Relaxed structures: GeSbTe3

In GeSbTe3, every Te atom was replaced by S or Se. Each began in the structure of GeSbTe3, and the atoms and the lattice relaxed within its symmetry.

GeSbTe3 (R3m), relaxed in rVV10 (our DFT code):
{"group": "R3m", "cell": {"a": 4.213, "c": 31.036}, "sites": [["Ge", "3a", 0, 0, 0.0002], ["Sb", "3a", 0, 0, 0.2009], ["Te", "3a", 0, 0, 0.3823], ["Te", "3a", 0, 0, 0.5978], ["Te", "3a", 0, 0, 0.808]]}

GeSbTe3 (R3m), relaxed in LDA (VASP):
{"group": "R3m", "cell": {"a": 4.07, "c": 29.631}, "sites": [["Ge", "3a", 0, 0, 0.0013], ["Sb", "3a", 0, 0, 0.7992], ["Te", "3a", 0, 0, 0.1943], ["Te", "3a", 0, 0, 0.3995], ["Te", "3a", 0, 0, 0.6166]]}

GeSbTe3 (R3m), relaxed in SCAN+rVV10 (VASP):
{"group": "R3m", "cell": {"a": 4.089, "c": 30.894}, "sites": [["Ge", "3a", 0, 0, 0.997], ["Sb", "3a", 0, 0, 0.2028], ["Te", "3a", 0, 0, 0.3791], ["Te", "3a", 0, 0, 0.6], ["Te", "3a", 0, 0, 0.8101]]}

GeSbS3 (R3m), relaxed in LDA (VASP):
{"group": "R3m", "cell": {"a": 3.679, "c": 26.126}, "sites": [["Ge", "3a", 0, 0, 0.0008], ["S", "3a", 0, 0, 0.1922], ["S", "3a", 0, 0, 0.3989], ["S", "3a", 0, 0, 0.6192], ["Sb", "3a", 0, 0, 0.7997]]}

GeSbS3 (R3m), relaxed in r2SCAN+rVV10 (our DFT code):
{"group": "R3m", "cell": {"a": 3.707, "c": 27.3}, "sites": [["Ge", "3a", 0, 0, 0.9975], ["S", "3a", 0, 0, 0.3764], ["S", "3a", 0, 0, 0.6], ["S", "3a", 0, 0, 0.8129], ["Sb", "3a", 0, 0, 0.2024]]}

GeSbS3 (R3m), relaxed in SCAN+rVV10 (VASP):
{"group": "R3m", "cell": {"a": 3.711, "c": 27.419}, "sites": [["Ge", "3a", 0, 0, 0.9972], ["S", "3a", 0, 0, 0.3762], ["S", "3a", 0, 0, 0.6003], ["S", "3a", 0, 0, 0.8129], ["Sb", "3a", 0, 0, 0.2025]]}

GeSbSe3 (R3m), relaxed in LDA (VASP):
{"group": "R3m", "cell": {"a": 3.82, "c": 27.571}, "sites": [["Ge", "3a", 0, 0, 0.9993], ["Sb", "3a", 0, 0, 0.2003], ["Se", "3a", 0, 0, 0.3823], ["Se", "3a", 0, 0, 0.6005], ["Se", "3a", 0, 0, 0.8067]]}

GeSbSe3 (R3m), relaxed in r2SCAN+rVV10 (our DFT code):
{"group": "R3m", "cell": {"a": 3.847, "c": 28.881}, "sites": [["Ge", "3a", 0, 0, 0.9981], ["Sb", "3a", 0, 0, 0.2024], ["Se", "3a", 0, 0, 0.3781], ["Se", "3a", 0, 0, 0.5987], ["Se", "3a", 0, 0, 0.8118]]}

GeSbSe3 (R3m), relaxed in SCAN+rVV10 (VASP):
{"group": "R3m", "cell": {"a": 3.852, "c": 28.817}, "sites": [["Ge", "3a", 0, 0, 0.9978], ["Sb", "3a", 0, 0, 0.2022], ["Se", "3a", 0, 0, 0.3784], ["Se", "3a", 0, 0, 0.5996], ["Se", "3a", 0, 0, 0.8111]]}

GeSbSe3 (R3m), held on the lattice of GeSbTe3, relaxed in rVV10 (our DFT code):
{"group": "R3m", "cell": {"a": 4.214, "c": 31.034}, "sites": [["Ge", "3a", 0, 0, 0.0058], ["Sb", "3a", 0, 0, 0.793], ["Se", "3a", 0, 0, 0.177], ["Se", "3a", 0, 0, 0.4035], ["Se", "3a", 0, 0, 0.6317]]}

GeSbSe3 (R3m), held on the lattice of GeSbTe3, relaxed in LDA (VASP):
{"group": "R3m", "cell": {"a": 4.07, "c": 29.643}, "sites": [["Ge", "3a", 0, 0, 0.9917], ["Sb", "3a", 0, 0, 0.2082], ["Se", "3a", 0, 0, 0.3668], ["Se", "3a", 0, 0, 0.5993], ["Se", "3a", 0, 0, 0.8232]]}

GeSbSe3 (R3m), held on the lattice of GeSbTe3, relaxed in r2SCAN+rVV10 (our DFT code):
{"group": "R3m", "cell": {"a": 4.093, "c": 31.267}, "sites": [["Ge", "3a", 0, 0, 0.99], ["Sb", "3a", 0, 0, 0.2101], ["Se", "3a", 0, 0, 0.363], ["Se", "3a", 0, 0, 0.5983], ["Se", "3a", 0, 0, 0.8276]]}

GeSbSe3 (R3m), held on the lattice of GeSbTe3, relaxed in SCAN+rVV10 (VASP):
{"group": "R3m", "cell": {"a": 4.089, "c": 30.892}, "sites": [["Ge", "3a", 0, 0, 0.9908], ["Sb", "3a", 0, 0, 0.2091], ["Se", "3a", 0, 0, 0.3648], ["Se", "3a", 0, 0, 0.5989], ["Se", "3a", 0, 0, 0.8255]]}
